Relaxed structures: In8Ga8SiP11Sb4

A second Si atom was put on P sites at different distances from the first, in Si-doped In2Ga2P3Sb. All runs used one cell of 32 atoms, in which the atoms and the lattice relaxed.

In8Ga8SiP11Sb4 (P3m1), relaxed in r2SCAN (our DFT code):
{"group": "P3m1", "cell": {"a": 8.178, "c": 13.857}, "sites": [["Ga", "1a", 0, 0, 0.2594], ["Ga", "1a", 0, 0, 0.7297], ["Ga", "3d", 0.0001, 0.5001, 0.7297], ["Ga", "3d", 0.5013, 0.0026, 0.2599], ["In", "1b", "1/3", "2/3", 0.0269], ["In", "1b", "1/3", "2/3", 0.4907], ["In", "3d", 0.3286, 0.1643, 0.4944], ["In", "3d", 0.336, 0.168, 0.0234], ["P", "1b", "1/3", "2/3", 0.2087], ["P", "1b", "1/3", "2/3", 0.6791], ["P", "3d", 0.3342, 0.1671, 0.2047], ["P", "3d", 0.3352, 0.1676, 0.6822], ["P", "3d", 0.5017, 0.0034, 0.4304], ["Sb", "1a", 0, 0, 0.924], ["Sb", "3d", 0.0031, 0.5016, 0.9232], ["Si", "1a", 0, 0, 0.4298]]}

In8Ga8SiP11Sb4 (P3m1), relaxed in PBEsol (our DFT code):
{"group": "P3m1", "cell": {"a": 8.142, "c": 13.792}, "sites": [["Ga", "1a", 0, 0, 0.2589], ["Ga", "1a", 0, 0, 0.7284], ["Ga", "3d", 0.0005, 0.5003, 0.7282], ["Ga", "3d", 0.5015, 0.0029, 0.26], ["In", "1b", "1/3", "2/3", 0.0285], ["In", "1b", "1/3", "2/3", 0.4906], ["In", "3d", 0.3288, 0.1644, 0.495], ["In", "3d", 0.3369, 0.1685, 0.0237], ["P", "1b", "1/3", "2/3", 0.2103], ["P", "1b", "1/3", "2/3", 0.6788], ["P", "3d", 0.3342, 0.1671, 0.2053], ["P", "3d", 0.335, 0.1675, 0.6823], ["P", "3d", 0.5019, 0.0038, 0.4309], ["Sb", "1a", 0, 0, 0.9235], ["Sb", "3d", 0.0045, 0.5022, 0.9224], ["Si", "1a", 0, 0, 0.4298]]}

In8Ga8SiP11Sb4 (P3m1), relaxed in optPBE-vdW (VASP):
{"group": "P3m1", "cell": {"a": 8.298, "c": 14.065}, "sites": [["Ga", "1a", 0, 0, 0.2602], ["Ga", "1a", 0, 0, 0.7288], ["Ga", "3d", 0.0002, 0.5001, 0.7284], ["Ga", "3d", 0.5015, 0.003, 0.2603], ["In", "1b", "1/3", "2/3", 0.0281], ["In", "1b", "1/3", "2/3", 0.4901], ["In", "3d", 0.3281, 0.1641, 0.494], ["In", "3d", 0.3366, 0.1683, 0.024], ["P", "1b", "1/3", "2/3", 0.2098], ["P", "1b", "1/3", "2/3", 0.6784], ["P", "3d", 0.3342, 0.1671, 0.2053], ["P", "3d", 0.3351, 0.1676, 0.6816], ["P", "3d", 0.5019, 0.0037, 0.4307], ["Sb", "1a", 0, 0, 0.9243], ["Sb", "3d", 0.0038, 0.5019, 0.9231], ["Si", "1a", 0, 0, 0.4302]]}

In4Ga4SiP5Sb2 (Cm), close pair, relaxed in r2SCAN (our DFT code):
{"group": "Cm", "cell": {"a": 14.073, "b": 8.151, "c": 13.963, "beta": 90.04}, "sites": [["Ga", "2a", 0.0002, 0, 0.7289], ["Ga", "2a", 0.0011, 0.5, 0.2584], ["Ga", "2a", 0.4995, 0, 0.7309], ["Ga", "2a", 0.4998, 0.5, 0.257], ["Ga", "4b", 0.2497, 0.249, 0.7285], ["Ga", "4b", 0.2513, 0.255, 0.2595], ["In", "2a", 0.3314, 0.5, 0.0266], ["In", "2a", 0.3323, 0, 0.0304], ["In", "2a", 0.3328, 0, 0.4909], ["In", "2a", 0.335, 0.5, 0.4936], ["In", "4b", 0.0809, 0.2477, 0.4952], ["In", "4b", 0.085, 0.2504, 0.0265], ["P", "2a", 0.0012, 0.5, 0.4286], ["P", "2a", 0.3321, 0, 0.2105], ["P", "2a", 0.3323, 0.5, 0.6811], ["P", "2a", 0.3336, 0, 0.6783], ["P", "4b", 0.083, 0.2522, 0.6816], ["P", "4b", 0.0846, 0.249, 0.2062], ["P", "4b", 0.2483, 0.2512, 0.4304], ["Sb", "2a", 0.4985, 0, 0.9245], ["Sb", "2a", 0.4995, 0.5, 0.9217], ["Sb", "4b", 0.2514, 0.2475, 0.9206], ["Si", "2a", 0.0016, 0, 0.4269], ["Si", "2a", 0.3343, 0.5, 0.2065]]}

In4Ga4SiP5Sb2 (Cm), close pair, relaxed in PBEsol (our DFT code):
{"group": "Cm", "cell": {"a": 14.006, "b": 8.107, "c": 13.912, "beta": 90.03}, "sites": [["Ga", "2a", 0.0001, 0, 0.2556], ["Ga", "2a", 0.0003, 0, 0.7286], ["Ga", "2a", 0.0013, 0.5, 0.2581], ["Ga", "2a", 0.4993, 0, 0.7305], ["Ga", "4b", 0.2499, 0.2487, 0.7273], ["Ga", "4b", 0.2509, 0.2546, 0.2596], ["In", "2a", 0.3303, 0.5, 0.0269], ["In", "2a", 0.3319, 0, 0.0318], ["In", "2a", 0.333, 0, 0.4912], ["In", "2a", 0.3352, 0.5, 0.4942], ["In", "4b", 0.0811, 0.2475, 0.4964], ["In", "4b", 0.0854, 0.2506, 0.0264], ["P", "2a", 0.0015, 0.5, 0.4289], ["P", "2a", 0.332, 0, 0.2118], ["P", "2a", 0.3325, 0.5, 0.681], ["P", "2a", 0.3337, 0, 0.6778], ["P", "4b", 0.083, 0.2521, 0.6819], ["P", "4b", 0.0848, 0.2488, 0.2064], ["P", "4b", 0.248, 0.2513, 0.4308], ["Sb", "2a", 0.4977, 0, 0.9241], ["Sb", "2a", 0.4989, 0.5, 0.9216], ["Sb", "4b", 0.252, 0.2465, 0.9196], ["Si", "2a", 0.0014, 0, 0.4261], ["Si", "2a", 0.3342, 0.5, 0.2071]]}

In4Ga4SiP5Sb2 (Cm), close pair, relaxed in optPBE-vdW (VASP):
{"group": "Cm", "cell": {"a": 14.287, "b": 8.259, "c": 14.186, "beta": 90.0}, "sites": [["Ga", "2a", 0.0005, 0.5, 0.7298], ["Ga", "2a", 0.001, 0, 0.2571], ["Ga", "2a", 0.4988, 0, 0.2584], ["Ga", "2a", 0.4997, 0.5, 0.7284], ["Ga", "4b", 0.2489, 0.2444, 0.2596], ["Ga", "4b", 0.2501, 0.2512, 0.7273], ["In", "2a", 0.1642, 0, 0.494], ["In", "2a", 0.1669, 0.5, 0.4908], ["In", "2a", 0.168, 0.5, 0.0313], ["In", "2a", 0.1695, 0, 0.0272], ["In", "4b", 0.415, 0.2496, 0.0267], ["In", "4b", 0.4185, 0.2529, 0.4956], ["P", "2a", 0.1662, 0.5, 0.6776], ["P", "2a", 0.1675, 0, 0.6808], ["P", "2a", 0.168, 0.5, 0.2113], ["P", "2a", 0.4985, 0, 0.429], ["P", "4b", 0.2517, 0.2486, 0.4305], ["P", "4b", 0.4155, 0.2514, 0.2066], ["P", "4b", 0.4168, 0.248, 0.6814], ["Sb", "2a", 0.0013, 0, 0.922], ["Sb", "2a", 0.0021, 0.5, 0.9244], ["Sb", "4b", 0.2485, 0.2528, 0.9204], ["Si", "2a", 0.1658, 0, 0.2068], ["Si", "2a", 0.4986, 0.5, 0.4266]]}

In4Ga4SiP5Sb2 (P3m1), far pair, relaxed in r2SCAN (our DFT code):
{"group": "P3m1", "cell": {"a": 8.136, "c": 13.966}, "sites": [["Ga", "1a", 0, 0, 0.2572], ["Ga", "1a", 0, 0, 0.7305], ["Ga", "3d", 0.0022, 0.5011, 0.2591], ["Ga", "3d", 0.5002, 0.0003, 0.7286], ["In", "1b", "1/3", "2/3", 0.0301], ["In", "1b", "1/3", "2/3", 0.4893], ["In", "3d", 0.3288, 0.1644, 0.495], ["In", "3d", 0.3388, 0.1694, 0.0269], ["P", "1b", "1/3", "2/3", 0.6778], ["P", "3d", 0.3339, 0.167, 0.6814], ["P", "3d", 0.3369, 0.1685, 0.2064], ["P", "3d", 0.5027, 0.0053, 0.4301], ["Sb", "1a", 0, 0, 0.925], ["Sb", "3d", 0.0041, 0.5021, 0.9206], ["Si", "1a", 0, 0, 0.4271], ["Si", "1b", "1/3", "2/3", 0.2104]]}

In4Ga4SiP5Sb2 (P3m1), far pair, relaxed in PBEsol (our DFT code):
{"group": "P3m1", "cell": {"a": 8.096, "c": 13.915}, "sites": [["Ga", "1a", 0, 0, 0.2556], ["Ga", "1a", 0, 0, 0.7308], ["Ga", "3d", 0.0001, 0.5, 0.7275], ["Ga", "3d", 0.001, 0.5005, 0.259], ["In", "1b", "1/3", "2/3", 0.0319], ["In", "1b", "1/3", "2/3", 0.4893], ["In", "3d", 0.3287, 0.1643, 0.4962], ["In", "3d", 0.3407, 0.1703, 0.0267], ["P", "1b", "1/3", "2/3", 0.6771], ["P", "3d", 0.3336, 0.1668, 0.6817], ["P", "3d", 0.3372, 0.1686, 0.2065], ["P", "3d", 0.503, 0.006, 0.4304], ["Sb", "1a", 0, 0, 0.9252], ["Sb", "3d", 0.0065, 0.5032, 0.9198], ["Si", "1a", 0, 0, 0.4262], ["Si", "1b", "1/3", "2/3", 0.2123]]}

In4Ga4SiP5Sb2 (P3m1), far pair, relaxed in optPBE-vdW (VASP):
{"group": "P3m1", "cell": {"a": 8.252, "c": 14.19}, "sites": [["Ga", "1a", 0, 0, 0.257], ["Ga", "1a", 0, 0, 0.7303], ["Ga", "3d", 0.0024, 0.5012, 0.2591], ["Ga", "3d", 0.5001, 0.0003, 0.7275], ["In", "1b", "1/3", "2/3", 0.0317], ["In", "1b", "1/3", "2/3", 0.4895], ["In", "3d", 0.3285, 0.1643, 0.4954], ["In", "3d", 0.3399, 0.17, 0.0269], ["P", "1b", "1/3", "2/3", 0.6773], ["P", "3d", 0.3339, 0.1669, 0.6811], ["P", "3d", 0.3371, 0.1686, 0.2066], ["P", "3d", 0.5028, 0.0056, 0.4303], ["Sb", "1a", 0, 0, 0.9255], ["Sb", "3d", 0.0059, 0.503, 0.9205], ["Si", "1a", 0, 0, 0.4267], ["Si", "1b", "1/3", "2/3", 0.2116]]}

In2Ga2P3Sb (P3m1), relaxed in optPBE-vdW (VASP):
{"group": "P3m1", "cell": {"a": 4.166, "c": 13.93}, "sites": [["Ga", "1a", 0, 0, 0.2687], ["Ga", "1a", 0, 0, 0.7433], ["In", "1c", "2/3", "1/3", 0.5053], ["In", "1c", "2/3", "1/3", 0.9783], ["P", "1a", 0, 0, 0.5703], ["P", "1c", "2/3", "1/3", 0.3178], ["P", "1c", "2/3", "1/3", 0.7937], ["Sb", "1a", 0, 0, 0.0746]]}
